Monoclinic Rb2Li4Ac2Bi3Sb from first principles

This crystal was derived from RbLi2AcBi2 (P-3m1) by replacing 25% of the Bi by Sb in an ordered pattern.

Method
The geometry is from HSE06 (590 eV cutoff) under symmetry constraints. Values from r2SCAN and the machine-learned potential SevenNet-l3i5 follow a separate relaxation.

Computing times, on virtual CPUs of a shared Intel Xeon server
Method | k-points | One run
HSE06 | 3×3×3 | 4.7 min on 4 CPUs
r2SCAN | 5×5×5 | 5.2 min on 6 CPUs
SevenNet-l3i5 | n/a | 8.6 s on 1 CPU
One run is the wall time to compute the 12-atom cell from scratch, at fixed geometry with those k-points, plus any analysis of its bands, orbitals and charges, which differs between methods. Semilocal runs correct the energies, forces and stresses of HSE06 for a coarse k-mesh, and a single run's time leaves them out.

Spin-orbit coupling is left out of the properties listed below, though the crystal holds Ac, Bi and Sb. The HSE06 k-mesh is coarse, which can put its gap about 0.05 eV off.

Structure
The crystal is monoclinic (Cm). Its primitive cell in POSCAR format:
Rb2Li4Ac2Bi3Sb
1.0
-2.4466 4.2376 0
-7.3348 -4.2347 -0.0001
4.8907 -0.0014 9.6217
Li Rb Sb Bi Ac
4 2 1 3 2
Direct
0.6314 0.9649 0.2629
0.1333 0.4663 0.2665
0.3677 0.0387 0.7353
0.8679 0.5302 0.7358
0.9995 0.0017 0.999
0.4996 0.4975 0.9991
0.8534 0.1866 0.7069
0.3567 0.6901 0.7135
0.1442 0.8107 0.2884
0.6446 0.3114 0.2891
0.2508 0.2494 0.5015
0.751 0.7524 0.5019

Properties
Property | HSE06 | r2SCAN | SevenNet-l3i5
Band gap (eV) | 1.15 | 1.03 | n/a
Formation energy (eV/atom) | −0.853 | −0.886 | −0.629
Volume per atom (Å³) | 33.23 | 33.42 | 34.82
Bulk modulus (GPa) | 23 | 24 | 16
Harmonic-mean hole mass (m_e) | n/a | 0.26 | n/a

In HSE06 the gap is nearly direct in this ordered cell. PBEsol in a DFT program disagrees on the band gap, giving 0.72 eV.

Stability
At 0 K, PBEsol in a DFT program finds no imaginary vibration at the zone centre.